Relaxed structures: Rb2SeBr4

Biaxial strain was applied to Rb2SeBr4 in the (110) plane. Positive strain is tensile. Indices refer to the conventional cell of the ordered crystal (I4/mmm). The atoms and the rest of the lattice relaxed, so that the only stress is the imposed one.

Rb2SeBr4 (I4/mmm), relaxed in SG4 (VASP):
{"group": "I4/mmm", "cell": {"a": 7.669, "c": 9.205}, "sites": [["Br", "8h", 0.239, 0.239, 0], ["Rb", "4d", 0, 0.5, 0.25], ["Se", "2a", 0, 0, 0]]}

Rb2SeBr4 (I4/mmm), relaxed in BLYP (VASP):
{"group": "I4/mmm", "cell": {"a": 8.059, "c": 9.543}, "sites": [["Br", "8h", 0.2358, 0.2358, 0], ["Rb", "4d", 0, 0.5, 0.25], ["Se", "2a", 0, 0, 0]]}

Rb2SeBr4 (I4/mmm), relaxed in rSCAN (VASP):
{"group": "I4/mmm", "cell": {"a": 7.685, "c": 9.098}, "sites": [["Br", "8h", 0.2408, 0.2408, 0], ["Rb", "4d", 0, 0.5, 0.25], ["Se", "2a", 0, 0, 0]]}

Rb2SeBr4 (I4/mmm), -1% biaxial strain in the (110) plane, relaxed in r2SCAN (our DFT code):
{"group": "Fmmm", "cell": {"a": 9.014, "b": 10.768, "c": 10.959}, "sites": [["Br", "8h", 0, 0.2432, 0], ["Br", "8i", 0, 0, 0.239], ["Rb", "8f", 0.25, 0.25, 0.25], ["Se", "4a", 0, 0, 0]]}

Rb2SeBr4 (I4/mmm), -1% biaxial strain in the (110) plane, relaxed in PBEsol (our DFT code):
{"group": "Fmmm", "cell": {"a": 8.967, "b": 10.603, "c": 10.788}, "sites": [["Br", "8h", 0, 0.245, 0], ["Br", "8i", 0, 0, 0.2408], ["Rb", "8f", 0.25, 0.25, 0.25], ["Se", "4a", 0, 0, 0]]}

Rb2SeBr4 (I4/mmm), -1% biaxial strain in the (110) plane, relaxed in SG4 (VASP):
{"group": "Fmmm", "cell": {"a": 9.111, "b": 10.739, "c": 10.919}, "sites": [["Br", "8h", 0, 0.2413, 0], ["Br", "8i", 0, 0, 0.2374], ["Rb", "8f", 0.25, 0.25, 0.25], ["Se", "4a", 0, 0, 0]]}

Rb2SeBr4 (I4/mmm), -1% biaxial strain in the (110) plane, relaxed in rSCAN (VASP):
{"group": "Fmmm", "cell": {"a": 9.007, "b": 10.76, "c": 10.948}, "sites": [["Br", "8h", 0, 0.2431, 0], ["Br", "8i", 0, 0, 0.239], ["Rb", "8f", 0.25, 0.25, 0.25], ["Se", "4a", 0, 0, 0]]}

Rb2SeBr4 (I4/mmm), +1% biaxial strain in the (110) plane, relaxed in r2SCAN (our DFT code):
{"group": "Fmmm", "cell": {"a": 9.196, "b": 10.794, "c": 10.986}, "sites": [["Br", "8h", 0, 0.2427, 0], ["Br", "8i", 0, 0, 0.2385], ["Rb", "8f", 0.25, 0.25, 0.25], ["Se", "4a", 0, 0, 0]]}

Rb2SeBr4 (I4/mmm), +1% biaxial strain in the (110) plane, relaxed in PBEsol (our DFT code):
{"group": "Fmmm", "cell": {"a": 9.148, "b": 10.632, "c": 10.817}, "sites": [["Br", "8h", 0, 0.2444, 0], ["Br", "8i", 0, 0, 0.2403], ["Rb", "8f", 0.25, 0.25, 0.25], ["Se", "4a", 0, 0, 0]]}

Rb2SeBr4 (I4/mmm), +1% biaxial strain in the (110) plane, relaxed in SG4 (VASP):
{"group": "Fmmm", "cell": {"a": 9.295, "b": 10.775, "c": 10.956}, "sites": [["Br", "8h", 0, 0.2406, 0], ["Br", "8i", 0, 0, 0.2367], ["Rb", "8f", 0.25, 0.25, 0.25], ["Se", "4a", 0, 0, 0]]}

Rb2SeBr4 (I4/mmm), +1% biaxial strain in the (110) plane, relaxed in rSCAN (VASP):
{"group": "Fmmm", "cell": {"a": 9.189, "b": 10.788, "c": 10.978}, "sites": [["Br", "8h", 0, 0.2426, 0], ["Br", "8i", 0, 0, 0.2385], ["Rb", "8f", 0.25, 0.25, 0.25], ["Se", "4a", 0, 0, 0]]}

Rb2SeBr4 (I4/mmm), +2% biaxial strain in the (110) plane, relaxed in r2SCAN (our DFT code):
{"group": "Fmmm", "cell": {"a": 9.287, "b": 10.71, "c": 11.094}, "sites": [["Br", "8h", 0, 0.2446, 0], ["Br", "8i", 0, 0, 0.2363], ["Rb", "8f", 0.25, 0.25, 0.25], ["Se", "4a", 0, 0, 0]]}

Rb2SeBr4 (I4/mmm), +2% biaxial strain in the (110) plane, relaxed in PBEsol (our DFT code):
{"group": "Fmmm", "cell": {"a": 9.239, "b": 10.557, "c": 10.924}, "sites": [["Br", "8h", 0, 0.2461, 0], ["Br", "8i", 0, 0, 0.2381], ["Rb", "8f", 0.25, 0.25, 0.25], ["Se", "4a", 0, 0, 0]]}

Rb2SeBr4 (I4/mmm), +2% biaxial strain in the (110) plane, relaxed in SG4 (VASP):
{"group": "Fmmm", "cell": {"a": 9.387, "b": 10.7, "c": 11.064}, "sites": [["Br", "8h", 0, 0.2422, 0], ["Br", "8i", 0, 0, 0.2345], ["Rb", "8f", 0.25, 0.25, 0.25], ["Se", "4a", 0, 0, 0]]}

Rb2SeBr4 (I4/mmm), +2% biaxial strain in the (110) plane, relaxed in BLYP (VASP):
{"group": "Fmmm", "cell": {"a": 9.734, "b": 11.226, "c": 11.627}, "sites": [["Br", "8h", 0, 0.2393, 0], ["Br", "8i", 0, 0, 0.2314], ["Rb", "8f", 0.25, 0.25, 0.25], ["Se", "4a", 0, 0, 0]]}

Rb2SeBr4 (I4/mmm), +2% biaxial strain in the (110) plane, relaxed in rSCAN (VASP):
{"group": "Fmmm", "cell": {"a": 9.28, "b": 10.704, "c": 11.086}, "sites": [["Br", "8h", 0, 0.2445, 0], ["Br", "8i", 0, 0, 0.2362], ["Rb", "8f", 0.25, 0.25, 0.25], ["Se", "4a", 0, 0, 0]]}

Rb2SeBr4 (I4/mmm), +2% biaxial strain in the (110) plane, other dimensions held, relaxed in r2SCAN (our DFT code):
{"group": "Fmmm", "cell": {"a": 9.287, "b": 10.877, "c": 11.094}, "sites": [["Br", "8h", 0, 0.2411, 0], ["Br", "8i", 0, 0, 0.2364], ["Rb", "8f", 0.25, 0.25, 0.25], ["Se", "4a", 0, 0, 0]]}

Rb2SeBr4 (I4/mmm), +2% biaxial strain in the (110) plane, other dimensions held, relaxed in PBEsol (our DFT code):
{"group": "Fmmm", "cell": {"a": 9.239, "b": 10.71, "c": 10.924}, "sites": [["Br", "8h", 0, 0.2427, 0], ["Br", "8i", 0, 0, 0.2381], ["Rb", "8f", 0.25, 0.25, 0.25], ["Se", "4a", 0, 0, 0]]}

Rb2SeBr4 (I4/mmm), +2% biaxial strain in the (110) plane, other dimensions held, relaxed in SG4 (VASP):
{"group": "Fmmm", "cell": {"a": 9.387, "b": 10.847, "c": 11.064}, "sites": [["Br", "8h", 0, 0.2391, 0], ["Br", "8i", 0, 0, 0.2345], ["Rb", "8f", 0.25, 0.25, 0.25], ["Se", "4a", 0, 0, 0]]}

Rb2SeBr4 (I4/mmm), +2% biaxial strain in the (110) plane, other dimensions held, relaxed in rSCAN (VASP):
{"group": "Fmmm", "cell": {"a": 9.28, "b": 10.869, "c": 11.086}, "sites": [["Br", "8h", 0, 0.241, 0], ["Br", "8i", 0, 0, 0.2364], ["Rb", "8f", 0.25, 0.25, 0.25], ["Se", "4a", 0, 0, 0]]}
